Relaxed structures: AuCu4In

In AuCu4In, one In atom in 4 was replaced by Mg, Ag or Sn. All runs used one cell of 24 atoms, in which the atoms and the lattice relaxed.

Mg substituting for In in AuCu4In (F-43m), 1 in 4, relaxed in r2SCAN (VASP):
{"group": "P-43m", "cell": {"a": 6.946}, "sites": [["Au", "4e", 0.2595, 0.2595, 0.7405], ["Cu", "4e", 0.1245, 0.1245, 0.1245], ["Cu", "12i", 0.1248, 0.3747, 0.3747], ["In", "3d", 0, 0, 0.5], ["Mg", "1b", 0.5, 0.5, 0.5]]}

Mg substituting for In in AuCu4In (F-43m), 1 in 4, relaxed in PBEsol (VASP):
{"group": "P-43m", "cell": {"a": 6.91}, "sites": [["Au", "4e", 0.2576, 0.2576, 0.7424], ["Cu", "4e", 0.1246, 0.1246, 0.1246], ["Cu", "12i", 0.1249, 0.3749, 0.3749], ["In", "3d", 0, 0, 0.5], ["Mg", "1b", 0.5, 0.5, 0.5]]}

Ag substituting for In in AuCu4In (F-43m), 1 in 4, relaxed in r2SCAN (VASP):
{"group": "P-43m", "cell": {"a": 6.941}, "sites": [["Ag", "1b", 0.5, 0.5, 0.5], ["Au", "4e", 0.2539, 0.2539, 0.7461], ["Cu", "4e", 0.1249, 0.1249, 0.1249], ["Cu", "12i", 0.1258, 0.3754, 0.3754], ["In", "3d", 0, 0, 0.5]]}

Ag substituting for In in AuCu4In (F-43m), 1 in 4, relaxed in PBEsol (VASP):
{"group": "P-43m", "cell": {"a": 6.9}, "sites": [["Ag", "1b", 0.5, 0.5, 0.5], ["Au", "4e", 0.2537, 0.2537, 0.7463], ["Cu", "4e", 0.1249, 0.1249, 0.1249], ["Cu", "12i", 0.1263, 0.3757, 0.3757], ["In", "3d", 0, 0, 0.5]]}

Sn substituting for In in AuCu4In (F-43m), 1 in 4, relaxed in r2SCAN (VASP):
{"group": "P-43m", "cell": {"a": 6.964}, "sites": [["Au", "4e", 0.2462, 0.2462, 0.7538], ["Cu", "4e", 0.1252, 0.1252, 0.1252], ["Cu", "12i", 0.1251, 0.3753, 0.3753], ["In", "3d", 0, 0, 0.5], ["Sn", "1b", 0.5, 0.5, 0.5]]}

Sn substituting for In in AuCu4In (F-43m), 1 in 4, relaxed in PBEsol (VASP):
{"group": "P-43m", "cell": {"a": 6.927}, "sites": [["Au", "4e", 0.2468, 0.2468, 0.7532], ["Cu", "4e", 0.1251, 0.1251, 0.1251], ["Cu", "12i", 0.1248, 0.3752, 0.3752], ["In", "3d", 0, 0, 0.5], ["Sn", "1b", 0.5, 0.5, 0.5]]}
